CaZnAl2 (R-3m)

CaZnAl2 was modelled from CaZnGa2 (R-3m) by replacing Ga by Al.

How was it computed?
We optimised the atoms and lattice with plane-wave r2SCAN in our DFT code, keeping the symmetry. For comparison we relaxed it with the hybrid HSE06 (our DFT code).

Computing times, on virtual CPUs of a shared AMD EPYC server
Method | k-points | One run
r2SCAN (our DFT code) | 11×11×11 | 40 s on 1 CPU
r2SCAN+D3(BJ)+SOC (our DFT code) | 11×11×11 | 56 s on 1 CPU
r2SCAN-L (VASP) | 11×11×11 | not given
HSE06 (our DFT code) | 9×9×9 | 29 s on 4 CPUs
One run is the wall time to compute the 4-atom cell from scratch, at fixed geometry with those k-points, plus any analysis of its bands, orbitals and charges, which differs between methods.

The plasma energy is the unscreened one, from the bands' slopes on the Fermi surface, which was sampled on a fine grid of its own, and not on the k-mesh. It is not the plasmon's energy, which is shifted by transitions between bands. Among metals that have been measured, Drude fits to optical data mostly come within 10% of such values for simple and noble metals. They are up to about 40% lower for transition metals and their compounds, and lower still for strongly correlated ones. The mean over directions is a root mean square. The product ρλ of resistivity and mean free path follows from the Fermi surface alone, which was sampled on a fine grid of its own, and not on the k-mesh. It assumes one mean free path λ for all electrons, and gives neither ρ nor λ by itself. The smaller it is, the less resistivity a thin film's or wire's surfaces add. As a guide to real films it is rough: among metals that have been measured, fits to resistivity against thickness match it for some, and are larger for most, at times tenfold. The mean over directions is a harmonic one. HSE06 tends to make a metal's bands too wide and its moments too large, so a GGA is often nearer to measurement.

Where are the atoms?
The crystal is trigonal (R-3m). Its primitive cell in extended XYZ format, in Å:
4
Lattice="-2.1242 3.6792 0 2.1242 3.6792 0 -2.1242 -1.2264 -5.6311" pbc="T T T"
Ca 0 0 0
Zn -2.124 1.226 -2.816
Al 0 2.453 -2.088
Al -2.124 3.679 -3.543

What is known of its stability?
At 0 K, PBEsol in our DFT code finds an imaginary vibration in a supercell of 256 atoms, which may only come from too few k-points, though HSE06 finds no imaginary vibration at the zone centre.

What does the calculation predict?
Formation energy (eV/atom): r2SCAN gives −0.184, HSE06 gives −0.145
Volume per atom (Å³): r2SCAN gives 22.00, HSE06 gives 22.39
Drude plasma energy (mean over directions), in eV: r2SCAN gives 4.89
Resistivity times mean free path, ρλ (mean over directions), in 10⁻¹⁶ Ω m²: r2SCAN gives 15.8

It has no band gap in r2SCAN, and the states at the Fermi level are mainly Al p. It has none in HSE06 either. Local-orbital LDA in the program SIESTA disagrees on the volume per atom, giving 20.36 Å³.